Relaxed structures: WVO4

The amount of N in WVO4 was varied, by putting it in place of one O atom (next to 2 V and 1 W) in cells of 36 and 12 atoms. In each cell the atoms and the lattice relaxed.

WVO4 (I41md), relaxed in r2SCAN (our DFT code):
{"group": "I4_1md", "cell": {"a": 6.675, "c": 5.599}, "sites": [["O", "8b", 0, 0.2046, 0.4901], ["O", "8b", 0, 0.22, 0.9958], ["V", "4a", 0, 0, 0.7814], ["W", "4a", 0, 0, 0.229]]}

WVO4 (I41md), relaxed in r2SCAN+D3(BJ)-ATM (our DFT code):
{"group": "I4_1md", "cell": {"a": 6.666, "c": 5.587}, "sites": [["O", "8b", 0, 0.2046, 0.4905], ["O", "8b", 0, 0.2201, 0.9955], ["V", "4a", 0, 0, 0.781], ["W", "4a", 0, 0, 0.229]]}

WVO4 (I41md), relaxed in r2SCAN-L (VASP):
{"group": "I4_1md", "cell": {"a": 6.705, "c": 5.625}, "sites": [["O", "8b", 0, 0.2042, 0.4915], ["O", "8b", 0, 0.2204, 0.9946], ["V", "4a", 0, 0, 0.7803], ["W", "4a", 0, 0, 0.2296]]}

WVO4 (I41md), relaxed in HSE06 (our DFT code):
{"group": "I4_1md", "cell": {"a": 6.662, "c": 5.563}, "sites": [["O", "8b", 0, 0.2034, 0.4888], ["O", "8b", 0, 0.2203, 0.9985], ["V", "4a", 0, 0, 0.7804], ["W", "4a", 0, 0, 0.227]]}

N substituting for O (next to 2 V and 1 W) in WVO4 (I41md), 4.17% N, relaxed in r2SCAN (our DFT code):
36
Lattice="0 6.6471 -0.0028 6.674 0 0 3.337 -3.32 -8.4477" pbc="T T T"
V 3.337 -0.04 -8.251
W 3.337 3.383 -7.184
O 4.801 0.008 -7.052
O 8.547 0.008 -7.052
O 5.319 3.327 -7.086
O 8.029 3.327 -7.086
V 6.674 0 -6.859
O 3.337 -1.965 -5.65
O 6.674 -1.464 -5.664
W 3.337 0.033 -5.736
O 6.674 1.463 -5.664
O 3.337 1.952 -5.654
V 6.674 3.322 -5.453
O 1.968 -0.003 -4.277
O 4.706 -0.003 -4.277
W 6.674 -0.002 -4.349
O 5.21 3.319 -4.246
O 8.138 3.319 -4.246
V 3.337 3.324 -4.05
O 6.674 1.359 -2.89
W 6.674 3.327 -2.931
O 3.337 4.783 -2.851
O 6.674 5.285 -2.908
O 3.337 1.857 -2.844
V 3.337 -0.007 -2.635
O 1.371 3.343 -1.48
W 3.337 3.318 -1.529
O 5.303 3.343 -1.48
O 1.881 -0.013 -1.435
O 4.793 -0.013 -1.435
V 6.674 0.014 -1.235
W 3.337 -0.013 -0.11
N 6.674 1.455 -0.082
O 3.337 1.964 -0.06
O 3.337 4.674 -0.053
O 6.674 5.22 -0.028

N substituting for O (next to 2 V and 1 W) in WVO4 (I41md), 4.17% N, relaxed in PBEsol (our DFT code):
36
Lattice="0 6.6251 -0.001 6.6543 0 0 3.3272 -3.3114 -8.4305" pbc="T T T"
V 3.327 -0.05 -8.236
O 4.787 0.001 -7.054
O 8.522 0.001 -7.054
O 5.305 3.325 -7.062
O 8.004 3.325 -7.062
W 3.327 3.381 -7.145
V 6.654 -0.003 -6.846
O 6.654 -1.456 -5.664
W 3.327 0.029 -5.722
O 6.654 1.455 -5.668
O 3.327 -1.968 -5.614
O 3.327 1.952 -5.64
V 6.654 3.309 -5.441
O 1.965 -0.001 -4.264
O 4.689 -0.001 -4.264
W 6.654 -0.002 -4.329
O 5.198 3.305 -4.25
O 8.11 3.305 -4.25
V 3.327 3.312 -4.038
O 6.654 1.348 -2.874
W 6.654 3.311 -2.911
O 3.327 4.762 -2.858
O 6.654 5.268 -2.894
O 3.327 1.855 -2.848
V 3.327 -0.007 -2.629
O 1.363 3.333 -1.465
W 3.327 3.309 -1.511
O 5.291 3.333 -1.465
O 1.879 -0.016 -1.446
O 4.775 -0.016 -1.446
V 6.654 0.002 -1.239
W 3.327 -0.011 -0.099
N 6.654 1.439 -0.114
O 3.327 1.962 -0.051
O 3.327 4.655 -0.04
O 6.654 5.211 -0.017

N substituting for O (next to 2 V and 1 W) in WVO4 (I41md), 4.17% N, relaxed in r2SCAN+D3(BJ)-ATM (our DFT code):
36
Lattice="0 6.6378 -0.0034 6.6635 0 0 3.3318 -3.3146 -8.4316" pbc="T T T"
V 3.332 -0.038 -8.237
W 3.332 3.381 -7.171
O 5.31 3.324 -7.07
O 8.017 3.324 -7.07
O 4.795 0.008 -7.041
O 8.532 0.008 -7.041
V 6.664 0.001 -6.848
O 6.664 -1.462 -5.655
W 3.332 0.032 -5.726
O 6.664 1.463 -5.654
O 3.332 -1.962 -5.638
O 3.332 1.95 -5.64
V 6.664 3.318 -5.445
O 1.965 -0.003 -4.266
O 4.699 -0.003 -4.266
W 6.664 -0.001 -4.341
O 5.201 3.315 -4.24
O 8.126 3.315 -4.24
V 3.332 3.319 -4.044
O 6.664 1.358 -2.882
W 6.664 3.322 -2.926
O 6.664 5.278 -2.9
O 3.332 1.853 -2.84
O 3.332 4.776 -2.849
V 3.332 -0.007 -2.631
O 1.37 3.34 -1.474
W 3.332 3.314 -1.526
O 5.294 3.34 -1.474
O 1.877 -0.014 -1.434
O 4.787 -0.014 -1.434
V 6.664 0.013 -1.236
W 3.332 -0.012 -0.11
N 6.664 1.453 -0.085
O 3.332 1.96 -0.058
O 3.332 4.668 -0.05
O 6.664 5.212 -0.028

N substituting for O (next to 2 V and 1 W) in WVO4 (I41md), 4.17% N, relaxed in r2SCAN-L (VASP):
36
Lattice="0 6.6754 -0.002 6.7031 0 0 3.3515 -3.3353 -8.4842" pbc="T T T"
V 3.352 -0.041 -8.292
W 3.352 3.394 -7.21
O 4.825 0.006 -7.09
O 8.581 0.006 -7.09
O 5.344 3.34 -7.107
O 8.062 3.34 -7.107
V 6.703 -0.001 -6.896
W 3.352 0.03 -5.759
O 3.352 -1.975 -5.667
O 6.703 -1.474 -5.695
O 6.703 1.47 -5.695
O 3.352 1.967 -5.671
V 6.703 3.333 -5.482
W 6.703 -0.003 -4.364
O 1.979 -0.002 -4.287
O 4.724 -0.002 -4.287
O 5.23 3.333 -4.27
O 8.176 3.333 -4.27
V 3.352 3.341 -4.073
O 6.703 1.361 -2.894
O 3.352 1.865 -2.863
W 6.703 3.339 -2.94
O 3.352 4.807 -2.869
O 6.703 5.309 -2.91
V 3.352 -0.004 -2.653
W 3.352 3.334 -1.532
O 1.375 3.356 -1.476
O 5.328 3.356 -1.476
O 1.886 -0.012 -1.448
O 4.817 -0.012 -1.448
V 6.703 0.011 -1.247
W 3.352 -0.01 -0.108
N 6.703 1.459 -0.087
O 3.352 1.975 -0.05
O 3.352 4.693 -0.044
O 6.703 5.237 -0.033

N substituting for O (next to 2 V and 1 W) in WVO4 (I41md), 4.17% N, relaxed in HSE06 (our DFT code):
36
Lattice="0 6.6355 -0.0044 6.6748 0 0 3.3374 -3.3122 -8.3781" pbc="T T T"
V 3.337 -0.041 -8.208
W 3.337 3.379 -7.148
O 4.789 0.015 -6.974
O 8.561 0.015 -6.974
O 5.326 3.317 -7.04
O 8.024 3.317 -7.04
V 6.675 -0.003 -6.792
W 3.337 0.04 -5.695
O 3.337 -1.952 -5.613
O 6.675 -1.484 -5.607
O 6.675 1.478 -5.605
O 3.337 1.948 -5.609
V 6.675 3.314 -5.423
W 6.675 -0.003 -4.344
O 1.979 -0.006 -4.247
O 4.696 -0.006 -4.247
O 5.211 3.314 -4.191
O 8.138 3.314 -4.191
V 3.337 3.324 -4.012
O 6.675 1.352 -2.876
W 6.675 3.321 -2.917
O 6.675 5.281 -2.892
O 3.337 1.846 -2.805
O 3.337 4.786 -2.809
V 3.337 -0.003 -2.626
O 1.362 3.336 -1.478
W 3.337 3.314 -1.535
O 5.312 3.336 -1.478
O 1.885 -0.009 -1.405
O 4.79 -0.009 -1.405
V 6.675 0.009 -1.229
W 3.337 -0.013 -0.117
N 6.675 1.464 -0.06
O 3.337 1.963 -0.062
O 3.337 4.662 -0.057
O 6.675 5.204 -0.022

N substituting for O (next to 2 V and 1 W) in WVO4 (I41md), 12.5% N, relaxed in r2SCAN (our DFT code):
12
Lattice="-3.3362 3.2899 2.8512 3.3362 -3.2917 2.8553 3.3362 3.2917 -2.8553" pbc="T T T"
O 3.336 1.927 -0.068
V 0 3.231 0.212
W 0 0.052 1.277
O 1.968 0.016 1.371
O 4.704 0.016 1.371
O -1.452 3.275 1.413
O 1.452 3.275 1.413
N 3.336 -1.857 2.751
O 0 1.33 2.827
O 3.336 1.868 2.827
W 0 3.309 2.754
V 0 0.006 4.461

N substituting for O (next to 2 V and 1 W) in WVO4 (I41md), 12.5% N, relaxed in PBEsol (our DFT code):
12
Lattice="-3.3258 3.275 2.8519 3.3258 -3.2714 2.8497 3.3258 3.2714 -2.8497" pbc="T T T"
O 3.326 1.926 -0.075
O 0 5.142 0.002
V 0 3.202 0.215
W 0 0.074 1.302
O 1.965 0.037 1.371
O 4.686 0.037 1.371
O -1.449 3.248 1.398
O 1.449 3.248 1.398
V 3.326 3.265 1.606
N 3.326 -1.855 2.705
W 0 3.287 2.752
O 0 1.312 2.863

N substituting for O (next to 2 V and 1 W) in WVO4 (I41md), 12.5% N, relaxed in r2SCAN+D3(BJ)-ATM (our DFT code):
12
Lattice="-3.3301 3.286 2.8469 3.3301 -3.287 2.85 3.3301 3.287 -2.85" pbc="T T T"
O 3.33 1.925 -0.067
V 0 3.226 0.21
W 0 0.053 1.276
O 1.965 0.017 1.372
O 4.695 0.017 1.372
O -1.451 3.27 1.408
O 1.451 3.27 1.408
N 3.33 -1.854 2.744
W 0 3.304 2.749
O 0 1.329 2.826
O 3.33 1.866 2.823
V 0 0.006 4.452

N substituting for O (next to 2 V and 1 W) in WVO4 (I41md), 12.5% N, relaxed in r2SCAN-L (VASP):
12
Lattice="-3.3498 3.3041 2.8638 3.3498 -3.3047 2.8666 3.3498 3.3047 -2.8666" pbc="T T T"
O 3.35 1.942 -0.059
V 0 3.246 0.207
W 0 0.052 1.287
O 1.979 0.017 1.386
O 4.72 0.017 1.386
O -1.461 3.288 1.412
O 1.461 3.288 1.412
N 3.35 -1.866 2.756
O 0 1.333 2.849
O 3.35 1.873 2.834
W 0 3.322 2.767
V 0 0.005 4.473

N substituting for O (next to 2 V and 1 W) in WVO4 (I41md), 12.5% N, relaxed in HSE06 (our DFT code):
12
Lattice="-3.3333 3.2924 2.8204 3.3333 -3.2997 2.8308 3.3333 3.2997 -2.8308" pbc="T T T"
O 3.333 1.925 -0.063
V 0 3.242 0.186
W 0 0.042 1.238
O 1.978 -0.001 1.356
O 4.689 -0.001 1.356
O -1.447 3.289 1.411
O 1.447 3.289 1.411
W 0 3.315 2.716
N 3.333 -1.851 2.771
O 0 1.337 2.778
O 3.333 1.861 2.798
V 0 0.003 4.418
